Relaxed structures: InGaP2

Films of InGaP2 with (11-20) faces were cut to different thicknesses. Each has the bulk's composition, and bare surfaces. Indices refer to the conventional cell of the ordered crystal (R3m). On the cubic axes of the simpler crystal in which Ga and In aren't told apart, (11-20) is of the type {110}. The in-plane lattice was held at the bulk's, and all atoms relaxed.

InGaP2 (R3m), relaxed in r2SCAN (VASP):
{"group": "R3m", "cell": {"a": 4.013, "c": 19.753}, "sites": [["Ga", "3a", 0, 0, 0.4997], ["In", "3a", 0, 0, 0.9994], ["P", "3a", 0, 0, 0.3807], ["P", "3a", 0, 0, 0.8702]]}

The (11-20) surface of InGaP2 (R3m), 4.0 Å film, relaxed in r2SCAN (VASP):
8
Lattice="6.9799 0.0006 0 -2.3074 6.556 0 0 0 14.9993" pbc="T T F"
P 5.55 0.871 6.186
P 1.092 4.289 6.424
In -0.993 3.115 7.213
Ga 1.374 6.477 7.178
Ga 2.528 3.199 7.821
In -2.147 6.393 7.787
P 2.246 1.011 8.575
P 4.396 4.149 8.813

The (11-20) surface of InGaP2 (R3m), 6.0 Å film, relaxed in r2SCAN (VASP):
12
Lattice="6.9799 0.0006 0 -2.3074 6.556 0 0 0 16.9985" pbc="T T F"
P 5.716 0.736 6.197
P 1.273 4.171 6.387
In -1.006 3.164 6.751
Ga 1.373 6.445 6.907
In 6.797 0.124 8.499
P 2.266 0.978 8.499
Ga 2.16 3.42 8.499
P 4.421 4.149 8.499
Ga 1.373 6.445 10.092
In -1.006 3.164 10.248
P 1.273 4.171 10.611
P 5.716 0.736 10.802

The (11-20) surface of InGaP2 (R3m), 8.0 Å film, relaxed in r2SCAN (VASP):
16
Lattice="6.9799 0.0006 0 -2.3074 6.556 0 0 0 18.9978" pbc="T T F"
P 5.7 0.742 6.118
P 1.28 4.166 6.441
In -0.972 3.113 6.872
Ga 1.424 6.434 6.992
In 6.884 0.068 8.288
P 2.309 0.943 8.523
Ga 2.234 3.365 8.455
P 4.475 4.119 8.574
P 5.629 0.841 10.424
Ga 3.388 0.087 10.543
P 1.155 4.221 10.475
In 5.73 3.346 10.709
Ga 2.578 3.156 12.005
In -2.126 6.391 12.126
P 2.434 0.888 12.557
P 4.546 4.02 12.88

The (11-20) surface of InGaP2 (R3m), 10.0 Å film, relaxed in r2SCAN (VASP):
20
Lattice="6.9799 0.0006 0 -2.3074 6.556 0 0 0 20.9971" pbc="T T F"
P 5.734 0.703 6.143
P 1.309 4.15 6.444
In -0.943 3.093 6.798
Ga 1.441 6.417 6.997
In 6.888 0.068 8.358
P 2.323 0.937 8.537
Ga 2.239 3.361 8.485
P 4.473 4.114 8.454
Ga 3.425 0.055 10.499
P 5.676 0.816 10.499
In 5.753 3.349 10.499
P 1.197 4.186 10.499
P 2.323 0.937 12.46
Ga 2.239 3.361 12.512
P 4.473 4.114 12.543
In 6.888 0.068 12.639
Ga 1.441 6.417 14
In -0.943 3.093 14.199
P 1.309 4.15 14.553
P 5.734 0.703 14.854

The (11-20) surface of InGaP2 (R3m), 10.0 Å film, relaxed in PBEsol (VASP):
20
Lattice="6.9534 0 0 -2.2992 6.5326 0 0 0 20.9971" pbc="T T F"
P 5.718 0.691 6.146
P 1.314 4.134 6.444
In -0.928 3.072 6.83
Ga 1.44 6.394 7.028
In 6.856 0.07 8.365
P 2.305 0.94 8.547
Ga 2.221 3.353 8.493
P 4.452 4.099 8.461
Ga 3.405 0.059 10.499
P 5.652 0.813 10.499
In 5.731 3.339 10.499
P 1.189 4.176 10.499
P 2.305 0.94 12.45
Ga 2.221 3.353 12.504
P 4.452 4.099 12.536
In 6.856 0.07 12.632
Ga 1.44 6.394 13.969
In -0.928 3.072 14.168
P 1.314 4.134 14.553
P 5.718 0.691 14.851
